Relaxed structures: MoReS4

One point defect at a time was put into a sheet of MoReS4: Mo-on-Re antisite (site 2 of 2); Mo vacancy (site 1 of 2). The perfect cell has 36 atoms. Its lattice was held, and the atoms relaxed.

A sheet of MoReS4, relaxed in r2SCAN:
36
Lattice="9.3286 0 0 0 11.3833 0 0 0 16.249" pbc="T T F"
S 0 3.728 6.521
S 3.11 3.728 6.521
S 6.219 3.728 6.521
S 1.555 0.962 6.56
S 4.664 0.962 6.56
S 7.774 0.962 6.56
S 0 9.536 6.562
S 3.11 9.536 6.562
S 6.219 9.536 6.562
S 1.555 6.686 6.734
S 4.664 6.686 6.734
S 7.774 6.686 6.734
Mo 0 0.025 8.119
Mo 3.11 0.025 8.119
Mo 6.219 0.025 8.119
Mo 1.555 2.797 8.119
Mo 4.664 2.797 8.119
Mo 7.774 2.797 8.119
Re 0 5.44 8.119
Re 3.11 5.44 8.119
Re 6.219 5.44 8.119
Re 1.555 8.728 8.119
Re 4.664 8.728 8.119
Re 7.774 8.728 8.119
S 1.555 6.686 9.504
S 4.664 6.686 9.504
S 7.774 6.686 9.504
S 1.555 0.962 9.678
S 4.664 0.962 9.678
S 7.774 0.962 9.678
S 0 3.728 9.717
S 3.11 3.728 9.717
S 6.219 3.728 9.717
S 0 9.536 9.676
S 3.11 9.536 9.676
S 6.219 9.536 9.676

A sheet of MoReS4, relaxed in PBEsol:
36
Lattice="9.1931 0 0 0 11.246 0 0 0 16.249" pbc="T T F"
S 0 3.672 6.503
S 3.064 3.672 6.503
S 6.129 3.672 6.503
S 0 9.431 6.545
S 3.064 9.431 6.545
S 6.129 9.431 6.545
S 1.532 0.954 6.555
S 4.597 0.954 6.555
S 7.661 0.954 6.555
S 1.532 6.608 6.737
S 4.597 6.608 6.737
S 7.661 6.608 6.737
Mo 0 0.02 8.119
Mo 3.064 0.02 8.119
Mo 6.129 0.02 8.119
Mo 1.532 2.763 8.119
Mo 4.597 2.763 8.119
Mo 7.661 2.763 8.119
Re 0 5.359 8.119
Re 3.064 5.359 8.119
Re 6.129 5.359 8.119
Re 1.532 8.633 8.119
Re 4.597 8.633 8.119
Re 7.661 8.633 8.119
S 1.532 6.608 9.501
S 4.597 6.608 9.501
S 7.661 6.608 9.501
S 1.532 0.954 9.683
S 4.597 0.954 9.683
S 7.661 0.954 9.683
S 0 3.672 9.735
S 3.064 3.672 9.735
S 6.129 3.672 9.735
S 0 9.431 9.693
S 3.064 9.431 9.693
S 6.129 9.431 9.693

A neutral Mo-on-Re antisite (site 2 of 2) in a sheet of MoReS4, 36-atom cell, relaxed in r2SCAN:
36
Lattice="9.3286 0 0 0 11.3833 0 0 0 16.249" pbc="T T F"
S 3.117 3.708 6.514
S 6.212 3.708 6.514
S 0 9.533 6.527
S 4.664 0.923 6.565
S 1.546 0.973 6.567
S 7.782 0.973 6.567
S 0 3.837 6.579
S 3.076 9.504 6.587
S 6.253 9.504 6.587
S 1.669 6.684 6.676
S 4.664 6.689 6.733
S 7.659 6.684 6.676
Mo 0 0.008 8.119
Mo 3.09 0.006 8.119
Mo 6.238 0.006 8.119
Mo 1.568 2.83 8.119
Mo 4.664 2.773 8.119
Mo 7.761 2.83 8.119
Re 3.146 5.42 8.119
Re 6.182 5.42 8.119
Mo 0 5.699 8.119
Re 1.484 8.648 8.119
Re 7.844 8.648 8.119
Re 4.664 8.712 8.119
S 4.664 6.689 9.505
S 1.669 6.684 9.562
S 7.659 6.684 9.562
S 4.664 0.923 9.673
S 1.546 0.973 9.671
S 7.782 0.973 9.671
S 3.117 3.708 9.725
S 6.212 3.708 9.725
S 0 3.837 9.659
S 0 9.533 9.711
S 3.076 9.504 9.651
S 6.253 9.504 9.651

A neutral Mo-on-Re antisite (site 2 of 2) in a sheet of MoReS4, 36-atom cell, relaxed in PBEsol:
36
Lattice="9.1931 0 0 0 11.246 0 0 0 16.249" pbc="T T F"
S 3.069 3.653 6.495
S 6.124 3.653 6.495
S 0 9.425 6.502
S 4.597 0.917 6.561
S 1.524 0.959 6.56
S 7.669 0.959 6.56
S 0 3.793 6.575
S 3.025 9.396 6.568
S 6.168 9.396 6.568
S 1.654 6.607 6.673
S 4.597 6.612 6.739
S 7.539 6.607 6.673
Mo 3.044 0 8.119
Mo 6.149 0 8.119
Mo 4.597 2.743 8.119
Mo 1.547 2.79 8.119
Mo 7.646 2.79 8.119
Re 3.096 5.338 8.119
Re 6.097 5.338 8.119
Mo 0 5.641 8.119
Re 1.457 8.55 8.119
Re 7.736 8.55 8.119
Re 4.597 8.623 8.119
Mo 0 11.242 8.119
S 4.597 6.612 9.499
S 1.654 6.607 9.565
S 7.539 6.607 9.565
S 4.597 0.917 9.677
S 1.524 0.959 9.678
S 7.669 0.959 9.678
S 3.069 3.653 9.743
S 6.124 3.653 9.743
S 0 3.793 9.663
S 0 9.425 9.736
S 3.025 9.396 9.67
S 6.168 9.396 9.67

A neutral Mo vacancy (site 1 of 2) in a sheet of MoReS4, 36-atom cell, relaxed in r2SCAN:
35
Lattice="9.3286 0 0 0 11.3833 0 0 0 16.249" pbc="T T F"
S 1.56 1.024 6.584
S 4.664 1.021 6.563
S 7.769 1.024 6.584
S 0 3.77 6.557
S 3.122 3.82 6.56
S 6.207 3.82 6.56
S 1.569 6.54 6.604
S 7.76 6.54 6.604
S 4.664 6.711 6.638
S 0 9.276 6.646
S 3.037 9.561 6.637
S 6.292 9.561 6.637
Mo 3.087 0.136 8.119
Mo 6.242 0.136 8.119
Mo 1.558 2.863 8.119
Mo 4.664 2.864 8.119
Mo 7.77 2.863 8.119
Re 0 5.572 8.119
Re 3.135 5.615 8.119
Re 6.193 5.615 8.119
Re 1.564 8.388 8.119
Re 7.764 8.388 8.119
Re 4.664 8.643 8.119
S 1.569 6.54 9.634
S 7.76 6.54 9.634
S 4.664 6.711 9.601
S 0 9.276 9.592
S 3.037 9.561 9.601
S 6.292 9.561 9.601
S 1.56 1.024 9.655
S 4.664 1.021 9.676
S 7.769 1.024 9.655
S 0 3.77 9.681
S 3.122 3.82 9.678
S 6.207 3.82 9.678

A neutral Mo vacancy (site 1 of 2) in a sheet of MoReS4, 36-atom cell, relaxed in PBEsol:
35
Lattice="9.1931 0 0 0 11.246 0 0 0 16.249" pbc="T T F"
S 4.597 1.019 6.547
S 0 3.744 6.548
S 3.069 3.765 6.547
S 6.124 3.765 6.547
S 1.474 0.988 6.601
S 7.719 0.988 6.601
S 1.547 6.462 6.57
S 7.646 6.462 6.57
S 4.597 6.627 6.632
S 0 9.189 6.649
S 2.987 9.461 6.639
S 6.206 9.461 6.639
Mo 3.043 0.138 8.119
Mo 6.15 0.138 8.119
Mo 1.524 2.842 8.119
Mo 4.597 2.832 8.119
Mo 7.669 2.842 8.119
Re 0 5.532 8.119
Re 3.075 5.541 8.119
Re 6.118 5.541 8.119
Re 1.559 8.244 8.119
Re 7.634 8.244 8.119
Re 4.597 8.539 8.119
S 1.474 0.988 9.637
S 7.719 0.988 9.637
S 4.597 6.627 9.606
S 0 9.189 9.589
S 2.987 9.461 9.599
S 6.206 9.461 9.599
S 4.597 1.019 9.691
S 0 3.744 9.69
S 3.069 3.765 9.691
S 6.124 3.765 9.691
S 1.547 6.462 9.668
S 7.646 6.462 9.668
